Monoclinic BiInS3 from first principles

BiInS3 was derived from BiSbTe3 (Cm; itself made from Sb2Te3 by substitution) by replacing Te by S, then replacing Sb by In.

Method
r2SCAN+D3(BJ): meta-GGA DFT (VASP), gave the structure
G0W0@PBE: many-body GW (VASP), at the r2SCAN+D3(BJ) geometry

Computing times, on virtual CPUs of a shared server
Method | k-points | One run
r2SCAN+D3(BJ) (VASP) | 7×7×3 | not given
r2SCAN+D3(BJ) (GPAW) | 7×7×3 | 9.7 min on 8 CPUs
HSE06@PBE (GPAW) | 4×4×2 | 7.4 min on 4 CPUs
G0W0@PBE (VASP) | 3×3×1 | not given
One run is the wall time to compute the 10-atom cell from scratch, at fixed geometry with those k-points, plus any analysis of its bands, orbitals and charges, which differs between methods.

An atom moved by 0.9 Å as the cell relaxed, so its bonds may not be those that it was built with. The G0W0@PBE k-mesh misses a band edge, which was reached by a step of 0.42 eV along the r2SCAN+D3(BJ) bands. Spin-orbit coupling is left out of the properties listed below, though the crystal holds Bi. The formation energy's elemental references include the S8 molecule. In r2SCAN+D3(BJ), the conduction edge lies off the points of symmetry and was only roughly located, which at times puts the electron mass 10% or more off.

Properties
Property | Method and value
Band gap (eV) | r2SCAN+D3(BJ) gives 1.49, G0W0@PBE gives 1.77
Formation energy (eV/atom) | r2SCAN+D3(BJ) gives −0.537
Volume per atom (Å³) | r2SCAN+D3(BJ) gives 24.43
Harmonic-mean electron mass (m_e) | r2SCAN+D3(BJ) gives 0.826

In r2SCAN+D3(BJ) the gap is indirect; the valence edge is mainly S p; the conduction edge is mainly S p and Bi p. Local-orbital PBE+D3(BJ) in the program CP2K disagrees on the band gap, giving 0.94 eV. PBE+D3(BJ) in the program GPAW disagrees on the band gap, giving 1.02 eV. mBJ in the program VASP has no result, as it failed a test of convergence.

Stability
At 0 K, the machine-learned potential PET-OMat-S+D3(BJ) finds no imaginary vibration in a supercell of 40 atoms.

Structure
data_BiInS3
_symmetry_space_group_name_H-M 'Cm'
_symmetry_Int_Tables_number 8
_cell_length_a 13.662
_cell_length_b 3.709
_cell_length_c 9.645
_cell_angle_alpha 90
_cell_angle_beta 91.4
_cell_angle_gamma 90
loop_
_atom_site_label
_atom_site_fract_x
_atom_site_fract_y
_atom_site_fract_z
In1 0.0363 0 0.2301
In2 0.2289 0 0.7032
S1 0.1904 0 0.3785
S2 0.8468 0 0.6165
S3 0.5967 0 0.6902
S4 0.4318 0 0.3253
S5 0.3324 0 0.9391
S6 0.6045 0 0.0652
Bi1 0.9599 0 0.833
Bi2 0.7723 0 0.219